Crystal record: LuLaFe4 (F-43m)

This crystal was derived from LuDyFe4 (F-43m; itself made from DyFe2 by substitution) by replacing Dy by La.

Method
VASP relaxed the cell in PBEsol, with PBE PAW potentials (Fe, La, Lu), a 500 eV cutoff, Gaussian smearing of 0.1 eV. That geometry also served for r2SCAN+rVV10 (VASP). A copy was also relaxed with the machine-learned potential PET-OMat-S.

Computing times, on virtual CPUs of a shared server
Method | k-points | One run
PBEsol (VASP) | 9×9×9 | 67 s on 6 CPUs
r2SCAN+rVV10 (VASP) | 9×9×9 | 8 min on 4 CPUs
PET-OMat-S | n/a | under 1 s on 1 CPU
One run is the wall time to compute the 6-atom cell from scratch, at fixed geometry with those k-points, plus any analysis of its bands, orbitals and charges, which differs between methods.

The density of states is a broadened average over interpolated bands, and can be 20% or more from the value at the Fermi level itself. Bulk LuLaFe4 was computed with parallel spins. At its relaxed geometry under PBEsol, one antiparallel start ends about 190 meV per magnetic atom higher, and no other order was tried.

Structure
data_LuLaFe4
_symmetry_space_group_name_H-M 'F-43m'
_symmetry_Int_Tables_number 216
_cell_length_a 7.19
_cell_length_b 7.19
_cell_length_c 7.19
_cell_angle_alpha 90
_cell_angle_beta 90
_cell_angle_gamma 90
loop_
_atom_site_label
_atom_site_fract_x
_atom_site_fract_y
_atom_site_fract_z
Fe1 0.1243 0.1243 0.6243
La1 0 0 0
Lu1 0.25 0.25 0.25

Stability
At 0 K, PET-OMat-S finds no imaginary vibration in a supercell of 48 atoms.

Properties
Property | Method and value
Formation energy (eV/atom) | PBEsol gives −0.011, PET-OMat-S gives −0.012
Spin moment per atom (μB) | PBEsol gives 1.24, r2SCAN+rVV10 gives 1.34
Volume per atom (Å³) | PBEsol gives 15.49, PET-OMat-S gives 16.43
Bulk modulus (GPa) | PET-OMat-S gives 76
Density of states at E_F (states/eV per atom) | PBEsol gives 1.04, r2SCAN+rVV10 gives 0.71

It has no band gap in PBEsol, and the states at the Fermi level are mainly Fe d.